Relaxed structures: SbAs

The outermost plane of Sb on both faces of a (11-20) film of SbAs was replaced by P, Sn or Bi. The film has 10 atoms in its cell. They relaxed, at the in-plane lattice that an earlier step gave it.

A (11-20) film of SbAs, about 10 Å thick, relaxed in LDA (VASP):
10
Lattice="5.8157 -0.0087 0 -0.2112 4.1832 0 0 0 21.0823" pbc="T T F"
As 1.292 0.052 6.643
Sb 4.338 4.132 6.629
Sb 1.422 2.112 8.443
As 4.163 2.055 8.442
As 1.266 0.059 10.541
Sb 4.327 4.112 10.541
Sb 1.422 2.112 12.639
As 4.163 2.055 12.64
As 1.292 0.052 14.439
Sb 4.338 4.132 14.453

A (11-20) film of SbAs, about 10 Å thick, with P for the outermost Sb, relaxed in LDA (VASP):
10
Lattice="5.8157 -0.0087 0 -0.2112 4.1832 0 0 0 20.8082" pbc="T T F"
As 1.048 0.021 6.548
P 4.444 4.092 6.813
Sb 1.475 2.166 8.309
As 4.195 2.168 8.266
Sb 4.37 4.018 10.404
As 1.118 4.143 10.404
Sb 1.475 2.166 12.499
As 4.195 2.168 12.542
P 4.444 4.092 13.995
As 1.048 0.021 14.26

A (11-20) film of SbAs, about 10 Å thick, with Sn for the outermost Sb, relaxed in LDA (VASP):
10
Lattice="5.8157 -0.0087 0 -0.2112 4.1832 0 0 0 20.8082" pbc="T T F"
As 1.428 0.012 6.46
Sn 4.406 -0.001 6.56
Sb 1.414 2.064 8.28
As 4.183 2.108 8.358
As 1.312 0.029 10.404
Sb 4.271 4.109 10.404
Sb 1.414 2.064 12.528
As 4.183 2.108 12.45
Sn 4.406 -0.001 14.249
As 1.428 0.012 14.349

A (11-20) film of SbAs, about 10 Å thick, with Bi for the outermost Sb, relaxed in LDA (VASP):
10
Lattice="5.8157 -0.0087 0 -0.2112 4.1832 0 0 0 20.8082" pbc="T T F"
Bi 4.296 4.136 6.386
As 1.354 0.048 6.537
Sb 1.413 2.113 8.322
As 4.165 2.064 8.319
As 1.26 0.043 10.404
Sb 4.307 4.108 10.404
Sb 1.413 2.113 12.486
As 4.165 2.064 12.489
As 1.354 0.048 14.272
Bi 4.296 4.136 14.423
